TiTaSiGe (Cm)

The starting structure is that of TiSi (Pmm2), with 1/2 of the Ti replaced by Ta and 1/2 of the Si replaced by Ge in one ordered arrangement.

Method
PBE: plane-wave DFT (GPAW), gave the structure
PET-OMat-S: machine-learned potential, relaxed for itself

Computing times, on virtual CPUs of a shared server
Method | k-points | One run
PBE (GPAW) | 12×12×9 | 3.6 min on 4 CPUs
PET-OMat-S | n/a | under 1 s on 1 CPU
One run is the wall time to compute the 4-atom cell from scratch, at fixed geometry with those k-points, plus any analysis of its bands, orbitals and charges, which differs between methods.

The density of states is a broadened average over interpolated bands, and can be 20% or more from the value at the Fermi level itself. The Fermi velocity is from interpolated bands, which at times puts it 10 to 20% too low.

Structure
data_TiTaSiGe
_symmetry_space_group_name_H-M 'Cm'
_symmetry_Int_Tables_number 8
_cell_length_a 8.94
_cell_length_b 3.561
_cell_length_c 4.709
_cell_angle_alpha 90
_cell_angle_beta 121.05
_cell_angle_gamma 90
loop_
_atom_site_label
_atom_site_fract_x
_atom_site_fract_y
_atom_site_fract_z
Si1 0.2544 0 0.652
Ti1 0.9876 0 0.9709
Ge1 0.7453 0 0.1837
Ta1 0.5127 0 0.4904

Properties
Formation energy (eV/atom): PBE gives −0.341, PET-OMat-S gives −0.336
Volume per atom (Å³): PBE gives 16.05, PET-OMat-S gives 16.15
Bulk modulus (GPa): PET-OMat-S gives 142
Density of states at E_F (states/eV per atom): PBE gives 0.49
Mean Fermi velocity (10⁵ m/s): PBE gives 4.5

It has no band gap in PBE, and the states at the Fermi level are mainly Ti d and Ta d.

Stability
At 0 K, PET-OMat-S finds no imaginary vibration in a supercell of 32 atoms.